Relaxed structures: Rb2K4SbBi

In Rb2K4SbBi, a fraction x of the Sb atoms was replaced by As. Every composition used one cell of 16 atoms with 2 of these sites, and the atoms and the lattice relaxed.

Rb2K4SbBi (Amm2), relaxed in HSE06 (VASP):
{"group": "Amm2", "cell": {"a": 10.84, "b": 6.333, "c": 10.964}, "sites": [["Bi", "2a", 0, 0, 0.6667], ["K", "4c", 0.1723, 0, 0.3333], ["K", "4c", 0.3321, 0, 0.6666], ["Rb", "2a", 0, 0, 0.0001], ["Rb", "2b", 0.5, 0, 0], ["Sb", "2b", 0.5, 0, 0.3333]]}

Rb2K4SbBi (Amm2), relaxed in PBEsol (VASP):
{"group": "Amm2", "cell": {"a": 10.72, "b": 6.259, "c": 10.832}, "sites": [["Bi", "2a", 0, 0, 0.6667], ["K", "4c", 0.1722, 0, 0.3333], ["K", "4c", 0.3321, 0, 0.6667], ["Rb", "2a", 0, 0, 0.0001], ["Rb", "2b", 0.5, 0, 0], ["Sb", "2b", 0.5, 0, 0.3333]]}

Rb2K4SbBi (Amm2), relaxed in r2SCAN (VASP):
{"group": "Amm2", "cell": {"a": 10.8, "b": 6.326, "c": 10.951}, "sites": [["Bi", "2a", 0, 0, 0.6667], ["K", "4c", 0.1712, 0, 0.3333], ["K", "4c", 0.333, 0, 0.6667], ["Rb", "2a", 0, 0, 0], ["Rb", "2b", 0.5, 0, 0], ["Sb", "2b", 0.5, 0, 0.3334]]}

Rb4K8SbAsBi2 (Imm2), relaxed in r2SCAN (VASP):
{"group": "Imm2", "cell": {"a": 6.265, "b": 21.342, "c": 10.844}, "sites": [["As", "2a", 0, 0, 0.3342], ["Bi", "4d", 0, 0.2507, 0.6667], ["K", "4d", 0, 0.0823, 0.6681], ["K", "4d", 0, 0.1578, 0.3346], ["K", "4d", 0, 0.333, 0.3322], ["K", "4d", 0, 0.4171, 0.6648], ["Rb", "2a", 0, 0, 0.0105], ["Rb", "2b", 0, 0.5, 0.9899], ["Rb", "4d", 0, 0.2496, 0], ["Sb", "2b", 0, 0.5, 0.3324]]}

Rb2K4AsBi (Amm2), relaxed in HSE06 (VASP):
{"group": "Amm2", "cell": {"a": 10.586, "b": 6.214, "c": 10.754}, "sites": [["As", "2b", 0.5, 0, 0.3335], ["Bi", "2a", 0, 0, 0.6666], ["K", "4c", 0.1801, 0, 0.3333], ["K", "4c", 0.3358, 0, 0.6666], ["Rb", "2a", 0, 0, 0], ["Rb", "2b", 0.5, 0, 0.0001]]}

Rb2K4AsBi (Amm2), relaxed in PBEsol (VASP):
{"group": "Amm2", "cell": {"a": 10.485, "b": 6.144, "c": 10.633}, "sites": [["As", "2b", 0.5, 0, 0.3333], ["Bi", "2a", 0, 0, 0.6666], ["K", "4c", 0.1802, 0, 0.3333], ["K", "4c", 0.3357, 0, 0.6667], ["Rb", "2a", 0, 0, 0], ["Rb", "2b", 0.5, 0, 0]]}

Rb2K4AsBi (Amm2), relaxed in r2SCAN (VASP):
{"group": "Amm2", "cell": {"a": 10.541, "b": 6.203, "c": 10.731}, "sites": [["As", "2b", 0.5, 0, 0.3336], ["Bi", "2a", 0, 0, 0.6665], ["K", "4c", 0.1791, 0, 0.3333], ["K", "4c", 0.337, 0, 0.6666], ["Rb", "2a", 0, 0, 0.9999], ["Rb", "2b", 0.5, 0, 0.0002]]}
